Relaxed structures: HgTe

In HgTe, every Hg atom was replaced by Zn or Cd. Each began in the structure of HgTe, and the atoms and the lattice relaxed within its symmetry.

HgTe (Pnma), relaxed in rev-vdW-DF2 (VASP):
{"group": "Pnma", "cell": {"a": 9.299, "b": 4.577, "c": 6.265}, "sites": [["Hg", "4c", 0.1966, 0.25, 0.0805], ["Te", "4c", 0.0803, 0.75, 0.281]]}

HgTe (Pnma), relaxed in LDA (GPAW):
{"group": "Pnma", "cell": {"a": 9.132, "b": 4.508, "c": 5.965}, "sites": [["Hg", "4c", 0.1881, 0.25, 0.0746], ["Te", "4c", 0.0799, 0.75, 0.2833]]}

HgTe (Pnma), relaxed in HSE06+D3(BJ) (VASP):
{"group": "Pnma", "cell": {"a": 8.942, "b": 4.484, "c": 6.2}, "sites": [["Hg", "4c", 0.1975, 0.25, 0.0864], ["Te", "4c", 0.0793, 0.75, 0.2835]]}

HgTe (Pnma), relaxed in optB88-vdW (SIESTA):
{"group": "Pnma", "cell": {"a": 9.142, "b": 4.573, "c": 6.422}, "sites": [["Hg", "4c", 0.2091, 0.25, 0.0868], ["Te", "4c", 0.0761, 0.75, 0.273]]}

ZnTe (Pnma), relaxed in rev-vdW-DF2 (VASP):
{"group": "Pnma", "cell": {"a": 8.978, "b": 4.274, "c": 6.108}, "sites": [["Te", "4c", 0.0985, 0.75, 0.2457], ["Zn", "4c", 0.1828, 0.25, 0.0281]]}

ZnTe (Pnma), relaxed in HSE06+D3(BJ) (VASP):
{"group": "Pnma", "cell": {"a": 8.672, "b": 4.203, "c": 5.999}, "sites": [["Te", "4c", 0.0945, 0.75, 0.2529], ["Zn", "4c", 0.1796, 0.25, 0.032]]}

CdTe (Pnma), relaxed in rev-vdW-DF2 (VASP):
{"group": "Pnma", "cell": {"a": 9.283, "b": 4.552, "c": 6.387}, "sites": [["Cd", "4c", 0.1837, 0.25, 0.047], ["Te", "4c", 0.0853, 0.75, 0.2643]]}

CdTe (Pnma), relaxed in LDA (GPAW):
{"group": "Pnma", "cell": {"a": 9.119, "b": 4.465, "c": 6.103}, "sites": [["Cd", "4c", 0.1751, 0.25, 0.0397], ["Te", "4c", 0.0866, 0.75, 0.267]]}

CdTe (Pnma), relaxed in r2SCAN+D3(BJ) (GPAW):
{"group": "Pnma", "cell": {"a": 9.184, "b": 4.508, "c": 6.459}, "sites": [["Cd", "4c", 0.1832, 0.25, 0.0368], ["Te", "4c", 0.09, 0.75, 0.254]]}

CdTe (Pnma), relaxed in HSE06+D3(BJ) (VASP):
{"group": "Pnma", "cell": {"a": 8.882, "b": 4.463, "c": 6.328}, "sites": [["Cd", "4c", 0.1861, 0.25, 0.0556], ["Te", "4c", 0.0802, 0.75, 0.2692]]}

CdTe (Pnma), relaxed in optB88-vdW (SIESTA):
{"group": "Pnma", "cell": {"a": 9.16, "b": 4.538, "c": 6.576}, "sites": [["Cd", "4c", 0.1952, 0.25, 0.0563], ["Te", "4c", 0.0808, 0.75, 0.2617]]}

CdTe (Pnma), held on the lattice of HgTe, relaxed in rev-vdW-DF2 (VASP):
{"group": "Pnma", "cell": {"a": 9.299, "b": 4.577, "c": 6.265}, "sites": [["Cd", "4c", 0.1815, 0.25, 0.0503], ["Te", "4c", 0.0842, 0.75, 0.2689]]}

CdTe (Pnma), held on the lattice of HgTe, relaxed in HSE06+D3(BJ) (VASP):
{"group": "Pnma", "cell": {"a": 8.942, "b": 4.484, "c": 6.203}, "sites": [["Cd", "4c", 0.1833, 0.25, 0.0568], ["Te", "4c", 0.0799, 0.75, 0.2729]]}
